Relaxed structures: TaMnTe2

Sheets with different numbers of (100) layers were taken from layered TaMnTe2, stacked as in the bulk. Indices refer to the conventional cell of the ordered crystal (P21/c). Each sheet stands free in vacuum, and its atoms and in-plane lattice relaxed.

TaMnTe2 (P21/c), relaxed in r2SCAN+D3(BJ):
{"group": "P2_1/c", "cell": {"a": 8.246, "b": 6.172, "c": 7.914, "beta": 115.2}, "sites": [["Mn", "4e", 0.0898, 0.1425, 0.052], ["Ta", "4e", 0.024, 0.5333, 0.8258], ["Te", "4e", 0.2394, 0.745, 0.6582], ["Te", "4e", 0.3085, 0.2383, 0.9033]]}

A sheet of TaMnTe2 (P21/c), 1 layer, spin-polarized, relaxed in rVV10:
16
Lattice="7.9845 0 0 0 6.2688 0 0 0 17.7029" pbc="T T F"
Te 5.873 4.638 6.509
Te 1.881 4.765 6.509
Te 3.58 1.583 7.011
Te 7.572 1.551 7.011
Mn 3.917 4.024 8.161
Mn 7.91 5.38 8.161
Ta 5.471 0.196 8.693
Ta 1.479 2.939 8.693
Ta 6.505 3.33 9.01
Ta 2.513 6.073 9.01
Mn 0.075 0.889 9.542
Mn 4.067 2.245 9.542
Te 0.412 4.718 10.692
Te 4.404 4.685 10.692
Te 6.103 1.504 11.194
Te 2.111 1.631 11.194

A sheet of TaMnTe2 (P21/c), 1 layer, spin-polarized, relaxed in r2SCAN+D3(BJ) (doubtful):
16
Lattice="8.2966 0 0 0 6.2864 0 0 0 17.7029" pbc="T T F"
Te 2.07 4.712 6.418
Te 6.219 4.717 6.418
Te 4.14 1.464 7.257
Te 8.288 1.679 7.257
Mn 4.145 4.087 7.859
Mn 8.293 5.343 7.859
Ta 6.003 0.005 8.85
Ta 1.855 3.138 8.85
Ta 6.442 3.149 8.853
Ta 2.294 6.281 8.853
Mn 0.003 0.944 9.844
Mn 4.152 2.199 9.844
Te 0.008 4.607 10.446
Te 4.157 4.822 10.446
Te 2.078 1.569 11.285
Te 6.226 1.574 11.285

A sheet of TaMnTe2 (P21/c), 2 layers, relaxed in rVV10:
32
Lattice="8.0023 0 0 0 6.2422 0 0 0 25.26" pbc="T T F"
Te 5.89 4.602 6.498
Te 1.889 4.762 6.498
Te 7.594 1.53 7.002
Te 3.593 1.591 7.002
Mn 3.922 4.015 8.163
Mn 7.923 5.348 8.163
Ta 5.488 0.196 8.666
Ta 1.487 2.925 8.666
Ta 6.521 3.321 9.019
Ta 2.519 6.042 9.019
Mn 0.08 0.894 9.531
Mn 4.081 2.227 9.531
Te 4.417 4.649 10.679
Te 0.416 4.714 10.679
Te 6.12 1.49 11.195
Te 2.119 1.631 11.195
Te 2.342 4.611 14.065
Te 6.343 4.752 14.065
Te 4.045 1.528 14.581
Te 0.044 1.593 14.581
Mn 0.38 4.015 15.729
Mn 4.381 5.348 15.729
Ta 1.942 0.2 16.241
Ta 5.943 2.921 16.241
Ta 2.974 3.317 16.594
Ta 6.975 6.046 16.594
Mn 4.541 0.894 17.097
Mn 0.539 2.227 17.097
Te 0.869 4.652 18.258
Te 4.87 4.712 18.258
Te 2.573 1.48 18.762
Te 6.574 1.641 18.762

A sheet of TaMnTe2 (P21/c), 2 layers, relaxed in r2SCAN+D3(BJ):
32
Lattice="7.9089 0 0 0 6.1764 0 0 0 25.26" pbc="T T F"
Te 5.814 4.55 6.59
Te 1.859 4.715 6.59
Te 7.503 1.515 7.09
Te 3.549 1.573 7.09
Mn 3.865 3.969 8.227
Mn 7.819 5.296 8.227
Ta 5.42 0.198 8.709
Ta 1.465 2.89 8.709
Ta 6.452 3.293 9.068
Ta 2.498 5.971 9.068
Mn 0.095 0.881 9.556
Mn 4.05 2.208 9.556
Te 4.369 4.6 10.682
Te 0.415 4.665 10.682
Te 6.06 1.471 11.189
Te 2.106 1.617 11.189
Te 2.303 4.56 14.071
Te 6.258 4.705 14.071
Te 3.995 1.512 14.578
Te 0.04 1.576 14.578
Mn 0.36 3.969 15.704
Mn 4.314 5.296 15.704
Ta 1.912 0.205 16.192
Ta 5.866 2.883 16.192
Ta 2.944 3.286 16.551
Ta 6.898 5.978 16.551
Mn 4.499 0.88 17.033
Mn 0.545 2.208 17.033
Te 0.861 4.603 18.17
Te 4.815 4.661 18.17
Te 2.55 1.462 18.67
Te 6.504 1.626 18.67
